Relaxed structures from a DFT study of Ga on B's site in BN (P63/mmc)

They can include metastable forms and reference structures, such as a clean host or a free molecule. Learned potentials proposed many of the starting structures, and made any amorphous part.

A periodic cell (B47GaN48), relaxed in r2SCAN+rVV10:
96
Lattice="3.7508 -6.4965 6.5286 -7.5016 0 6.5286 -5.001 -8.662 0" pbc="T T T"
N -1.25 -3.61 1.549
B -2.501 -2.887 1.452
B -1.256 -5.054 1.61
B -0.002 -2.883 1.61
B -3.703 -9.429 1.749
B -2.439 -7.239 1.749
N -2.502 -5.774 1.727
B -3.745 -4.992 1.727
N -0.002 -1.445 1.725
B -1.299 -0.758 1.721
N -6.457 -8.055 2.023
N -3.558 -8.053 2.001
N -5.006 -5.537 2.035
Ga -5.004 -7.219 2.666
N -5.001 -7.218 4.831
N 0.001 -7.218 4.841
B -3.749 -12.273 4.885
N -2.499 -11.551 4.88
N -5 -11.549 4.915
B -7.508 -10.108 4.931
B -2.494 -10.112 4.909
N -8.752 -9.383 4.897
N -1.249 -9.384 4.863
B -8.76 -7.942 4.926
B -1.242 -7.943 4.885
N -2.496 -7.218 4.95
B -2.495 -5.772 4.939
B 0.002 -5.774 4.864
N -1.25 -5.052 4.896
N 1.251 -5.052 4.854
B -6.254 -3.601 4.92
B -3.751 -3.602 4.928
B -1.25 -3.609 4.908
N -5.001 -2.886 4.895
N -2.5 -2.887 4.912
B -5.004 -1.442 4.874
B -5.001 -10.111 4.957
N -6.253 -9.386 4.981
N -3.748 -9.387 4.966
B -6.28 -7.956 4.971
B -3.722 -7.957 4.955
N -7.505 -7.218 4.983
B -7.508 -5.771 4.962
B -5.002 -5.742 4.969
N -6.253 -5.049 4.984
N -3.749 -5.049 4.974
N -2.524 -10.065 8.027
N 0.003 -10.08 7.971
B -1.257 -9.37 7.986
N 1.229 -7.957 7.969
N -3.76 -7.925 8.048
N -1.265 -7.932 7.974
B -2.508 -7.213 8.03
B -0.015 -7.219 7.983
N -0.046 -5.775 8.022
N -6.253 -12.272 8.111
B -7.497 -11.554 8.098
N -9.971 -10.143 8.072
N -7.489 -10.114 8.09
N -5.002 -10.105 8.111
B -8.734 -9.395 8.077
B -6.246 -9.387 8.095
B -3.765 -9.364 8.055
N -8.706 -7.949 8.069
N -6.238 -7.942 8.079
B -7.48 -7.217 8.084
B -5.003 -7.209 8.089
N -7.502 -5.774 8.118
N -5.01 -5.771 8.096
N -2.518 -5.775 8.061
B -3.758 -5.056 8.09
B -1.275 -5.051 8.057
B -6.259 -5.049 8.113
N -6.252 -3.611 8.12
N -3.743 -3.621 8.089
B -4.99 -2.908 8.087
B -4.999 -11.551 8.157
B -3.817 -13.733 8.277
N -3.756 -12.268 8.279
B -2.518 -11.482 8.283
B -7.504 -14.437 11.385
N -8.752 -13.715 11.373
N -6.252 -13.715 11.413
B -8.75 -12.273 11.387
B -6.253 -12.272 11.411
N -7.501 -11.55 11.382
N -5.001 -11.549 11.436
B -7.499 -10.108 11.376
B -5.002 -10.105 11.398
N -6.25 -9.384 11.36
N -3.751 -9.382 11.4
B -6.249 -7.941 11.358
B -3.751 -7.938 11.372
N -5 -7.218 11.351
N -2.5 -7.218 11.376
B -5 -5.775 11.368

A periodic cell (B47GaN48, charge +2), relaxed in r2SCAN+rVV10:
96
Lattice="3.7508 -6.4965 6.5286 -7.5016 0 6.5286 -5.001 -8.662 0" pbc="T T T"
N -3.746 -3.59 1.462
N -1.251 -3.61 1.547
B -2.499 -2.889 1.456
B -1.253 -5.055 1.612
B 0.001 -2.884 1.595
B -3.71 -9.425 1.726
N -2.501 -5.775 1.72
B -3.739 -5.003 1.715
N -0.003 -1.442 1.694
B -1.292 -0.756 1.681
B -2.441 -7.233 1.751
N -6.435 -8.038 1.96
N -3.572 -8.046 2.006
N -5.008 -5.56 2.014
Ga -5.016 -7.226 2.737
N -5.002 -7.218 4.837
N 0.002 -7.217 4.832
N 1.251 -5.052 4.847
B -3.75 -12.272 4.885
N -2.498 -11.551 4.885
N -5 -11.549 4.919
B -7.508 -10.109 4.948
B -2.494 -10.112 4.917
N -8.752 -9.384 4.917
N -1.248 -9.385 4.87
B -8.761 -7.943 4.937
B -1.24 -7.943 4.881
N -2.495 -7.218 4.945
B -2.495 -5.771 4.934
B 0.002 -5.774 4.854
N -1.249 -5.051 4.888
B -6.254 -3.599 4.927
B -3.751 -3.6 4.931
B -1.249 -3.608 4.909
N -5.001 -2.886 4.904
N -2.5 -2.887 4.92
B -5.003 -1.442 4.888
B -5 -10.112 4.972
N -6.252 -9.387 5.001
N -3.747 -9.387 4.98
B -6.283 -7.959 4.999
B -3.719 -7.96 4.971
N -7.506 -7.218 4.995
B -7.509 -5.771 4.967
B -5.002 -5.738 4.98
N -6.255 -5.047 4.987
N -3.749 -5.049 4.968
N -2.52 -10.072 8.038
B -1.253 -9.373 8.002
N 1.232 -7.956 7.964
N -1.26 -7.936 7.987
B -2.51 -7.211 8.032
B -0.011 -7.219 7.983
N -0.043 -5.776 8.01
B -1.275 -5.049 8.043
N -6.255 -12.271 8.092
B -7.501 -11.553 8.092
B -5.002 -11.548 8.136
N -9.977 -10.137 8.072
N -7.492 -10.112 8.093
N -5.002 -10.104 8.11
B -8.734 -9.393 8.089
B -6.247 -9.384 8.099
B -3.768 -9.365 8.066
N -8.711 -7.947 8.096
N -6.239 -7.941 8.086
N -3.759 -7.927 8.053
B -7.48 -7.215 8.097
B -5.002 -7.21 8.093
N -7.502 -5.774 8.125
N -5.01 -5.77 8.09
N -2.517 -5.776 8.05
B -3.758 -5.053 8.085
B -6.257 -5.048 8.111
N -6.253 -3.609 8.113
N -3.747 -3.619 8.089
B -4.991 -2.906 8.088
B -3.815 -13.726 8.229
N -3.758 -12.269 8.233
B -2.524 -11.494 8.247
B -7.503 -14.436 11.389
N -8.751 -13.715 11.374
N -6.252 -13.715 11.417
B -8.751 -12.273 11.384
B -6.252 -12.271 11.407
N -7.5 -11.551 11.375
N -5.001 -11.549 11.433
B -7.499 -10.109 11.373
B -5.001 -10.106 11.398
N -6.25 -9.384 11.359
N -3.752 -9.382 11.409
B -6.249 -7.939 11.355
B -3.752 -7.938 11.38
N -5 -7.217 11.356
N -2.501 -7.218 11.388
B -5 -5.774 11.367

A periodic cell (B47GaN48, charge +2, atomic moments summing to 1.4 μB), relaxed in r2SCAN+rVV10:
96
Lattice="3.7508 -6.4965 6.5286 -7.5016 0 6.5286 -5.001 -8.662 0" pbc="T T T"
N -3.748 -3.588 1.465
N -1.252 -3.612 1.542
B -2.497 -2.891 1.47
B -1.251 -5.056 1.591
B 0.001 -2.892 1.581
B -1.281 -0.76 1.647
B -3.714 -9.437 1.697
B -2.444 -7.228 1.707
N -2.505 -5.777 1.681
B -3.741 -5.005 1.68
N 0 -1.447 1.655
N -6.418 -8.035 1.945
N -3.59 -8.041 1.975
N -5.008 -5.578 1.982
Ga -5.012 -7.219 2.762
N -5.002 -7.218 4.809
B -3.749 -12.272 4.891
N -2.499 -11.55 4.89
N -5 -11.549 4.922
B -7.509 -10.109 4.942
B -2.492 -10.113 4.923
N -8.752 -9.384 4.908
N -1.248 -9.384 4.883
B -8.762 -7.943 4.928
B -1.239 -7.944 4.9
N 0.002 -7.218 4.859
B -2.494 -5.771 4.948
B 0.002 -5.773 4.871
N -1.25 -5.052 4.901
N 1.25 -5.052 4.86
B -6.255 -3.598 4.921
B -3.752 -3.6 4.935
B -1.25 -3.609 4.915
N -5.001 -2.887 4.902
N -2.5 -2.887 4.922
B -5.004 -1.442 4.882
B -5 -10.112 4.969
N -6.253 -9.387 4.989
N -3.748 -9.387 4.977
B -6.287 -7.96 4.986
B -3.716 -7.961 4.975
N -7.506 -7.218 4.977
N -2.495 -7.218 4.957
B -7.51 -5.77 4.956
B -5.002 -5.735 4.98
N -6.254 -5.049 4.978
N -3.749 -5.05 4.976
N -2.519 -10.07 8.046
B -1.256 -9.368 8.011
N 1.236 -7.954 7.978
N -1.259 -7.931 7.999
B -2.511 -7.208 8.049
B -0.014 -7.216 8.003
N -0.036 -5.772 8.036
N -6.254 -12.269 8.109
B -7.502 -11.554 8.105
B -5.006 -11.545 8.137
N -9.979 -10.138 8.082
N -7.496 -10.11 8.1
N -5.004 -10.101 8.112
B -8.735 -9.395 8.094
B -6.248 -9.382 8.104
B -3.768 -9.363 8.071
N -8.718 -7.948 8.085
N -6.242 -7.94 8.089
N -3.759 -7.926 8.061
B -7.482 -7.217 8.097
B -5.003 -7.21 8.102
N -7.503 -5.776 8.115
N -5.008 -5.772 8.099
N -2.513 -5.774 8.075
B -6.255 -5.053 8.112
B -3.757 -5.055 8.102
B -1.274 -5.046 8.071
N -6.252 -3.613 8.112
N -3.745 -3.62 8.102
B -4.992 -2.911 8.097
B -3.81 -13.714 8.21
N -3.756 -12.265 8.213
B -2.526 -11.492 8.232
B -7.504 -14.436 11.389
N -8.752 -13.715 11.383
N -6.253 -13.715 11.416
B -8.75 -12.273 11.392
B -6.252 -12.271 11.406
N -7.5 -11.55 11.385
N -5.001 -11.549 11.427
B -7.497 -10.108 11.383
B -5 -10.105 11.395
N -6.25 -9.384 11.366
N -3.751 -9.382 11.402
B -6.247 -7.94 11.367
B -3.752 -7.938 11.377
N -5 -7.217 11.363
N -2.501 -7.218 11.384
B -5 -5.774 11.375

A periodic cell (B47GaN48, charge -2), relaxed in r2SCAN+rVV10:
96
Lattice="3.7508 -6.4965 6.5286 -7.5016 0 6.5286 -5.001 -8.662 0" pbc="T T T"
B -3.759 -5.037 1.261
N -2.494 -5.786 1.453
B -1.252 -5.065 1.55
B -2.463 -7.249 1.628
N -1.238 -3.616 1.595
B -2.489 -2.889 1.552
N -2.5 -1.459 1.623
B 0.009 -2.879 1.693
B -3.714 -9.376 1.812
N 0.011 -1.444 1.83
B -1.263 -0.71 1.825
N -3.614 -7.984 1.936
N -6.372 -7.983 1.991
Ga -4.979 -6.827 2.58
B -4.997 -5.878 4.504
N -2.504 -11.546 4.838
N -6.258 -5.058 4.819
N -3.742 -5.058 4.836
B -6.249 -3.637 4.842
N -5 -2.89 4.828
B -3.75 -12.269 4.888
N -5.001 -11.552 4.945
B -2.505 -10.106 4.917
N -8.751 -9.384 4.933
N -1.254 -9.38 4.874
B -8.743 -7.936 4.937
B -1.263 -7.934 4.912
N -0.003 -7.215 4.881
B -7.487 -5.767 4.909
B -2.515 -5.767 4.926
B 0 -5.77 4.904
N -1.246 -5.052 4.93
N 1.253 -5.051 4.877
B -3.753 -3.638 4.864
B -1.253 -3.61 4.936
N -2.502 -2.892 4.937
B -4.999 -1.453 4.875
B -7.503 -10.113 4.988
B -5.004 -10.11 5.04
N -7.497 -7.219 5.005
N -2.508 -7.22 4.99
N -6.257 -9.399 5.107
N -3.749 -9.397 5.062
B -6.24 -7.947 5.149
B -3.766 -7.947 5.131
N -5.002 -7.25 5.253
N -1.243 -12.174 7.535
B -2.47 -11.534 7.822
N 0.02 -10.089 7.946
N -3.732 -12.286 8.018
N -2.502 -10.091 7.998
B -1.241 -9.39 8.014
N -6.239 -12.291 8.128
B -7.486 -11.572 8.147
B -4.974 -11.574 8.098
N -4.986 -10.126 8.144
B -8.73 -9.406 8.146
B -3.741 -9.391 8.128
N -8.702 -7.965 8.088
N -1.251 -7.951 8.106
B -7.475 -7.235 8.129
B -2.497 -7.232 8.148
B 0.002 -7.234 8.114
N -7.493 -5.788 8.144
N -2.506 -5.791 8.139
N -0.026 -5.795 8.072
B -1.256 -5.073 8.098
N -3.738 -3.63 8.145
B -3.765 -13.747 8.186
N -9.975 -10.135 8.175
N -7.479 -10.131 8.161
B -6.232 -9.405 8.167
N -6.231 -7.961 8.19
N -3.745 -7.95 8.197
B -4.991 -7.228 8.177
N -4.999 -5.787 8.197
B -6.248 -5.062 8.165
B -3.752 -5.071 8.154
N -6.243 -3.619 8.185
B -4.986 -2.905 8.166
N -8.749 -13.715 11.344
N -7.499 -11.543 11.335
B -7.5 -14.434 11.387
N -6.248 -13.712 11.395
B -8.751 -12.271 11.395
B -6.25 -12.267 11.382
N -5.004 -11.545 11.408
B -7.504 -10.101 11.363
B -4.999 -10.103 11.39
N -6.253 -9.378 11.368
N -3.75 -9.383 11.407
B -6.253 -7.935 11.394
B -3.748 -7.942 11.405
N -5 -7.215 11.403
N -2.499 -7.217 11.4
B -4.995 -5.77 11.39

A periodic cell (B47GaN48, charge -1, atomic moments summing to 0.6 μB), relaxed in r2SCAN+rVV10:
96
Lattice="3.7508 -6.4965 6.5286 -7.5016 0 6.5286 -5.001 -8.662 0" pbc="T T T"
B -3.756 -5.022 1.34
N -2.504 -5.779 1.523
B -2.498 -2.881 1.54
B -1.259 -5.055 1.572
N -1.247 -3.606 1.597
N -2.516 -1.454 1.608
B -2.455 -7.241 1.683
B -0.002 -2.871 1.695
B -3.715 -9.391 1.848
N -0.002 -1.434 1.849
B -1.287 -0.722 1.854
N -3.586 -8.001 2.027
N -6.425 -8.001 2.077
Ga -4.995 -6.932 2.536
B -5.001 -5.809 4.739
N -5.001 -2.889 4.847
B -3.75 -12.271 4.893
N -5.001 -11.552 4.941
N -2.502 -11.549 4.858
B -2.5 -10.109 4.918
N -8.752 -9.384 4.929
N -1.251 -9.382 4.875
B -8.751 -7.938 4.946
B -1.253 -7.938 4.91
N 0 -7.217 4.876
B -7.499 -5.772 4.929
B -2.503 -5.773 4.925
B 0.001 -5.773 4.894
N -6.257 -5.054 4.867
N -3.744 -5.055 4.868
N -1.248 -5.054 4.911
N 1.252 -5.052 4.877
B -6.252 -3.617 4.857
B -3.751 -3.619 4.871
B -1.251 -3.611 4.921
N -2.501 -2.891 4.918
B -5.001 -1.446 4.88
B -7.505 -10.112 4.971
B -5.003 -10.112 5.016
N -3.748 -9.396 5.033
N -7.502 -7.218 5.012
N -2.502 -7.22 4.983
N -6.257 -9.397 5.07
B -6.258 -7.955 5.093
B -3.746 -7.956 5.07
N -5.001 -7.249 5.125
N -1.255 -12.16 7.694
B -2.499 -11.518 7.896
N 0.009 -10.077 7.943
N -2.519 -10.077 7.987
B -1.255 -9.378 7.994
N -6.253 -12.279 8.12
N -3.748 -12.278 8.083
B -7.499 -11.561 8.131
B -4.993 -11.562 8.109
N -7.489 -10.121 8.139
N -5 -10.114 8.126
B -8.737 -9.398 8.138
B -6.245 -9.393 8.142
B -3.759 -9.376 8.1
N -8.707 -7.956 8.089
N -1.264 -7.94 8.071
B -7.483 -7.222 8.116
B -2.509 -7.221 8.113
B -0.013 -7.225 8.095
N -7.503 -5.777 8.141
N -2.519 -5.781 8.112
N -0.044 -5.786 8.069
B -3.762 -5.06 8.133
B -1.272 -5.06 8.085
N -3.749 -3.621 8.126
B -3.798 -13.738 8.234
N -9.982 -10.131 8.171
N -6.24 -7.948 8.152
N -3.758 -7.936 8.153
B -5.003 -7.216 8.155
N -5.011 -5.776 8.161
B -6.259 -5.05 8.157
N -6.255 -3.609 8.18
B -4.997 -2.899 8.156
B -7.502 -14.434 11.393
N -8.75 -13.714 11.359
N -6.25 -13.713 11.411
B -8.751 -12.272 11.387
B -6.251 -12.269 11.395
N -7.5 -11.546 11.354
N -5.002 -11.547 11.414
B -7.502 -10.104 11.37
B -5 -10.104 11.389
N -6.251 -9.38 11.369
N -3.75 -9.382 11.396
B -6.25 -7.937 11.389
B -3.75 -7.939 11.397
N -5 -7.215 11.395
N -2.499 -7.217 11.4
B -4.997 -5.771 11.39

A periodic cell (B47GaN48, charge +1, atomic moments summing to 0.7 μB), relaxed in r2SCAN+rVV10:
96
Lattice="3.7508 -6.4965 6.5286 -7.5016 0 6.5286 -5.001 -8.662 0" pbc="T T T"
B -2.498 -2.888 1.447
N -1.25 -3.609 1.542
B -1.253 -5.054 1.6
B 0 -2.883 1.599
B -3.708 -9.425 1.731
B -2.439 -7.234 1.736
N -2.5 -5.774 1.702
B -3.737 -5.001 1.699
N -0.003 -1.442 1.709
B -1.296 -0.756 1.705
N -6.448 -8.047 2.01
N -3.569 -8.043 1.992
N -5.004 -5.556 2.007
Ga -5.006 -7.222 2.725
N -5.001 -7.217 4.838
N 0.002 -7.218 4.84
B -3.749 -12.273 4.888
N -2.499 -11.551 4.885
N -5 -11.549 4.92
B -7.508 -10.109 4.943
B -2.494 -10.113 4.914
N -8.752 -9.384 4.909
N -1.249 -9.385 4.868
B -8.761 -7.942 4.936
B -1.24 -7.943 4.885
N -2.495 -7.218 4.95
B -2.494 -5.771 4.94
B 0.003 -5.774 4.862
N -1.25 -5.052 4.895
N 1.25 -5.052 4.854
B -6.254 -3.599 4.924
B -3.751 -3.601 4.931
B -1.25 -3.608 4.911
N -5.001 -2.886 4.9
N -2.501 -2.886 4.917
B -5.004 -1.442 4.883
B -5.001 -10.112 4.969
N -6.252 -9.387 4.997
N -3.748 -9.387 4.976
B -6.283 -7.958 4.992
B -3.719 -7.959 4.97
N -7.506 -7.218 4.994
B -7.509 -5.771 4.967
B -5.002 -5.738 4.981
N -6.254 -5.048 4.986
N -3.749 -5.049 4.972
N -2.521 -10.072 8.031
N 0.004 -10.085 7.973
B -1.255 -9.373 7.989
N 1.232 -7.956 7.963
N -3.76 -7.928 8.049
N -1.262 -7.936 7.976
B -2.51 -7.212 8.029
B -0.012 -7.219 7.981
N -0.044 -5.776 8.019
N -6.254 -12.271 8.103
B -7.5 -11.553 8.096
B -5.001 -11.55 8.146
N -9.976 -10.138 8.07
N -7.491 -10.112 8.091
N -5.002 -10.105 8.11
B -8.734 -9.394 8.082
B -6.247 -9.384 8.096
B -3.767 -9.365 8.06
N -8.709 -7.947 8.079
N -6.239 -7.94 8.081
B -7.479 -7.215 8.088
B -5.002 -7.209 8.091
N -7.501 -5.773 8.117
N -5.01 -5.77 8.092
N -2.517 -5.776 8.056
B -3.758 -5.054 8.088
B -6.257 -5.047 8.111
B -1.275 -5.049 8.052
N -6.253 -3.609 8.115
N -3.746 -3.619 8.091
B -4.991 -2.906 8.088
B -3.818 -13.731 8.259
N -3.757 -12.271 8.254
B -2.524 -11.492 8.254
B -7.504 -14.437 11.39
N -8.752 -13.715 11.378
N -6.252 -13.715 11.418
B -8.751 -12.274 11.388
B -6.253 -12.272 11.41
N -7.501 -11.551 11.38
N -5.001 -11.549 11.435
B -7.499 -10.109 11.375
B -5.001 -10.105 11.398
N -6.25 -9.384 11.36
N -3.751 -9.382 11.404
B -6.249 -7.94 11.358
B -3.752 -7.938 11.377
N -5 -7.217 11.355
N -2.501 -7.218 11.383
B -5.001 -5.774 11.371

A periodic cell (B47GaN48, charge -2), relaxed in r2SCAN+rVV10:
96
Lattice="3.7508 -6.4965 6.5286 -7.5016 0 6.5286 -5.001 -8.662 0" pbc="T T T"
B -1.302 -0.745 1.199
N -0.022 -1.449 1.393
B -0.02 -2.887 1.55
N -2.524 -1.459 1.503
B -3.734 -9.412 1.562
N -1.268 -3.62 1.622
B -2.518 -2.894 1.614
B -1.283 -5.07 1.706
N -3.766 -3.6 1.665
N -3.689 -8.043 1.841
B -2.522 -7.259 1.765
N -2.529 -5.791 1.8
B -3.797 -5.055 1.781
N -5.058 -5.673 1.86
Ga -5.386 -7.449 2.435
B -6.207 -7.891 4.436
B -7.493 -10.071 4.821
N -8.76 -9.361 4.814
N -6.255 -9.37 4.766
B -8.745 -7.907 4.82
N -7.513 -7.19 4.758
N -5.011 -11.528 4.891
B -5.023 -10.08 4.865
B -2.515 -10.088 4.945
N -3.76 -9.359 4.938
N -1.259 -9.363 4.931
B -7.509 -5.77 4.856
N -6.255 -5.035 4.922
N -1.257 -5.029 4.936
B -6.258 -3.595 4.893
B -3.756 -3.582 4.949
B -1.259 -3.585 4.904
N -5.009 -2.864 4.908
N -2.509 -2.862 4.902
B -5.008 -1.413 4.889
B -3.763 -12.261 4.977
N -2.51 -11.529 4.977
B -3.757 -7.91 5.039
B -1.25 -7.917 4.976
N -0.001 -7.197 4.971
B -5 -5.758 5.033
B -2.503 -5.75 5.011
B 0.005 -5.744 4.98
N -3.75 -5.021 5.042
N -4.987 -7.184 5.057
N -2.496 -7.193 5.054
N 1.232 -5.023 5.071
B 2.492 -5.76 5.537
N -2.663 -14.526 7.211
B -3.796 -13.744 7.737
N -3.758 -12.285 7.934
N -0.026 -5.779 8.048
N -6.255 -12.276 8.131
B -4.997 -11.56 8.066
B -2.512 -11.518 8.11
N -9.987 -10.145 8.058
N -7.498 -10.117 8.142
N -5.006 -10.11 8.128
N -2.525 -10.071 8.09
B -8.751 -9.398 8.124
B -3.766 -9.367 8.129
B -0.016 -7.222 8.081
B -5.002 -2.908 8.122
B -7.503 -11.558 8.154
B -6.253 -9.388 8.152
B -1.264 -9.376 8.164
N -8.746 -7.956 8.166
N -6.256 -7.945 8.195
N -3.766 -7.929 8.201
N -1.264 -7.933 8.181
B -7.509 -7.228 8.186
B -5.016 -7.213 8.209
B -2.513 -7.216 8.211
N -7.52 -5.782 8.216
N -5.017 -5.772 8.229
N -2.512 -5.776 8.237
B -6.272 -5.055 8.21
B -3.763 -5.06 8.229
B -1.262 -5.056 8.16
N -6.266 -3.613 8.154
N -3.752 -3.623 8.181
N -6.257 -13.691 11.426
B -6.259 -12.252 11.419
N -7.51 -11.528 11.425
N -5.009 -11.528 11.399
B -7.511 -10.087 11.414
B -5.008 -10.088 11.389
N -6.259 -9.367 11.383
N -3.756 -9.368 11.386
B -7.518 -14.403 11.533
B -8.76 -12.269 11.533
B -6.242 -7.917 11.472
B -3.766 -7.917 11.477
N -2.508 -7.196 11.486
N -5.004 -7.216 11.579
N -8.743 -13.686 11.665

A periodic cell (B99GaN100), relaxed in r2SCAN+rVV10:
200
Lattice="12.5026 0 0 6.2513 10.8276 0 0 0 13.0573" pbc="T T T"
N 3.788 0.717 1.547
N 6.251 0.72 1.522
N 8.712 0.718 1.524
B 5.015 1.445 1.545
B 7.485 1.446 1.535
N 11.236 5.088 1.525
N 13.765 5.088 1.514
B 9.991 5.786 1.532
B 12.501 5.789 1.507
B 15.01 5.785 1.512
N 10.002 7.219 1.516
N 12.501 7.227 1.493
N 15.001 7.219 1.487
B 8.757 7.926 1.542
B 11.251 7.941 1.506
B 13.751 7.94 1.489
B 16.247 7.928 1.512
N 8.774 9.352 1.547
N 11.259 9.38 1.518
N 13.744 9.38 1.496
N 16.229 9.355 1.513
B 10.014 10.098 1.536
B 12.501 10.105 1.51
B 14.989 10.099 1.507
N 5.002 2.889 1.593
N 7.498 2.89 1.593
B 3.747 3.608 1.63
B 6.25 3.611 1.596
B 8.753 3.608 1.637
N 3.752 5.054 1.576
N 6.25 5.053 1.613
N 8.748 5.053 1.591
B 5.002 5.773 1.585
B 7.499 5.774 1.595
N 5 7.215 1.576
N 7.5 7.216 1.591
B 6.249 7.943 1.631
B 2.557 1.424 1.77
B 9.941 1.422 1.773
N 2.5 2.889 1.756
N 9.999 2.888 1.764
B 11.24 3.672 1.774
B 13.762 3.672 1.768
N 6.249 9.381 1.757
B 7.547 10.065 1.771
B 17.454 10.065 1.766
N 1.436 0.613 2.034
N 11.054 0.608 2.058
N 12.502 3.117 2.062
Ga 12.5 1.444 2.675
B 6.251 0.721 4.898
N 5.002 1.444 4.917
N 7.501 1.444 4.922
N 12.502 1.444 4.861
B 5.002 2.888 4.92
B 7.5 2.888 4.924
N 3.751 3.61 4.944
N 6.251 3.61 4.908
B 3.751 5.054 4.918
B 6.251 5.053 4.905
B 8.751 5.054 4.925
N 5.001 5.775 4.905
N 7.501 5.775 4.909
N 10.002 5.776 4.923
N 12.502 5.776 4.928
N 15.003 5.776 4.917
B 5 7.218 4.92
B 7.502 7.218 4.921
B 10.003 7.219 4.9
B 12.502 7.22 4.885
B 15.002 7.22 4.896
N 6.251 7.94 4.946
N 8.752 7.94 4.919
N 11.252 7.941 4.878
N 13.752 7.941 4.877
N 16.252 7.94 4.917
B 11.254 9.383 4.884
B 13.751 9.384 4.885
N 10.002 10.106 4.923
N 12.502 10.106 4.878
N 15.002 10.106 4.928
B 1.277 0.707 5
B 3.757 0.72 4.951
B 8.745 0.72 4.959
B 11.225 0.707 5.004
N 2.504 1.444 5.015
N 9.998 1.444 5.025
B 2.506 2.891 4.993
B 9.997 2.891 5
B 12.502 2.919 5.003
N 8.751 3.61 4.951
N 11.25 3.613 5.024
N 13.755 3.613 5.021
B 11.251 5.06 4.959
B 13.754 5.061 4.956
B 6.251 9.378 4.994
B 8.757 9.38 4.953
B 16.248 9.38 4.957
N 7.503 10.103 5.015
N 17.502 10.103 5.022
N 1.25 0.722 8.187
N 3.751 0.722 8.175
N 6.251 0.722 8.163
N 8.752 0.722 8.175
N 11.253 0.722 8.188
B 2.502 1.444 8.188
B 5.001 1.444 8.172
B 7.501 1.444 8.172
B 10.001 1.444 8.189
B 12.503 1.444 8.2
N 2.501 2.888 8.185
N 5.001 2.888 8.171
N 7.502 2.888 8.173
N 10.002 2.888 8.188
N 12.503 2.887 8.188
B 3.752 3.61 8.177
B 6.251 3.609 8.171
B 8.751 3.61 8.18
B 11.252 3.61 8.189
B 13.754 3.61 8.187
N 3.751 5.053 8.168
N 6.251 5.053 8.166
N 8.752 5.053 8.172
N 11.252 5.053 8.175
N 13.753 5.053 8.173
B 5.001 5.775 8.167
B 7.501 5.775 8.17
B 10.002 5.775 8.172
B 12.503 5.775 8.17
B 15.003 5.775 8.168
N 5.001 7.218 8.167
N 7.502 7.218 8.169
N 10.002 7.218 8.162
N 12.503 7.218 8.155
N 15.003 7.218 8.158
B 6.251 7.939 8.176
B 8.752 7.94 8.171
B 11.252 7.94 8.159
B 13.753 7.94 8.157
B 16.253 7.94 8.167
N 6.251 9.384 8.184
N 8.752 9.384 8.174
N 11.252 9.384 8.156
N 13.753 9.384 8.154
N 16.253 9.384 8.171
B 7.502 10.104 8.187
B 10.002 10.106 8.171
B 12.502 10.106 8.159
B 15.003 10.106 8.169
B 17.503 10.104 8.186
B 3.751 0.722 11.422
B 6.252 0.722 11.398
B 8.753 0.722 11.416
B 11.253 0.722 11.449
N 2.501 1.443 11.442
N 5.001 1.444 11.408
N 7.502 1.444 11.405
N 10.003 1.444 11.437
B 2.5 2.887 11.44
B 5.001 2.887 11.418
B 7.502 2.887 11.419
B 10.003 2.887 11.44
N 3.751 3.609 11.423
N 6.252 3.609 11.415
N 8.752 3.609 11.427
N 11.253 3.609 11.439
N 13.753 3.609 11.437
B 3.751 5.052 11.411
B 6.252 5.053 11.416
B 8.752 5.053 11.418
B 11.253 5.052 11.418
B 13.753 5.052 11.413
N 5.002 5.774 11.408
N 7.502 5.774 11.414
N 10.002 5.774 11.405
N 12.503 5.774 11.396
N 15.004 5.774 11.396
B 5.002 7.218 11.408
B 7.502 7.218 11.415
B 10.002 7.218 11.397
B 12.503 7.218 11.382
B 15.004 7.218 11.386
N 6.252 7.94 11.417
N 8.752 7.94 11.404
N 11.252 7.94 11.38
N 13.753 7.94 11.373
N 16.254 7.94 11.393
B 6.252 9.384 11.434
B 8.752 9.384 11.42
B 11.252 9.384 11.388
B 13.754 9.384 11.381
B 16.255 9.384 11.409
N 7.502 10.106 11.438
N 10.002 10.106 11.405
N 12.503 10.106 11.381
N 15.004 10.106 11.393
N 17.504 10.106 11.431
B 1.25 0.722 11.454
N 12.503 1.444 11.46
B 12.503 2.887 11.452
